Relaxed structures: Ta2MnOs

In Ta2MnOs, a fraction x of the Ta atoms was replaced by V. Every composition used one cell of 8 atoms with 4 of these sites, and the atoms and the lattice relaxed.

Ta2MnOs (P4/mmm), spin-polarized, relaxed in r2SCAN (VASP):
{"group": "P4/mmm", "cell": {"a": 3.099, "c": 6.274}, "sites": [["Mn", "1c", 0.5, 0.5, 0], ["Os", "1d", 0.5, 0.5, 0.5], ["Ta", "2g", 0, 0, 0.2359]]}

Ta3VMn2Os2 (I4mm), relaxed in PBEsol (VASP):
{"group": "I4mm", "cell": {"a": 4.305, "c": 12.316}, "sites": [["Mn", "4b", 0, 0.5, 0.0028], ["Os", "4b", 0, 0.5, 0.2475], ["Ta", "2a", 0, 0, 0.3807], ["Ta", "2a", 0, 0, 0.6193], ["Ta", "2a", 0, 0, 0.8842], ["V", "2a", 0, 0, 0.1154]]}

TaVMnOs (I4/mmm), relaxed in PBEsol (VASP):
{"group": "I4/mmm", "cell": {"a": 4.244, "c": 12.152}, "sites": [["Mn", "4d", 0, 0.5, 0.25], ["Os", "4c", 0, 0.5, 0], ["Ta", "4e", 0, 0, 0.3672], ["V", "4e", 0, 0, 0.1331]]}

TaV3Mn2Os2 (I4mm), relaxed in PBEsol (VASP):
{"group": "I4mm", "cell": {"a": 4.177, "c": 11.973}, "sites": [["Mn", "4b", 0, 0.5, 0.0039], ["Os", "4b", 0, 0.5, 0.2452], ["Ta", "2a", 0, 0, 0.8818], ["V", "2a", 0, 0, 0.1186], ["V", "2a", 0, 0, 0.3857], ["V", "2a", 0, 0, 0.6157]]}

V2MnOs (P4/mmm), relaxed in r2SCAN (VASP):
{"group": "P4/mmm", "cell": {"a": 2.928, "c": 5.891}, "sites": [["Mn", "1c", 0.5, 0.5, 0], ["Os", "1d", 0.5, 0.5, 0.5], ["V", "2g", 0, 0, 0.2334]]}

V2MnOs (P4/mmm), relaxed in PBEsol (VASP):
{"group": "P4/mmm", "cell": {"a": 2.908, "c": 5.867}, "sites": [["Mn", "1c", 0.5, 0.5, 0], ["Os", "1d", 0.5, 0.5, 0.5], ["V", "2g", 0, 0, 0.2327]]}
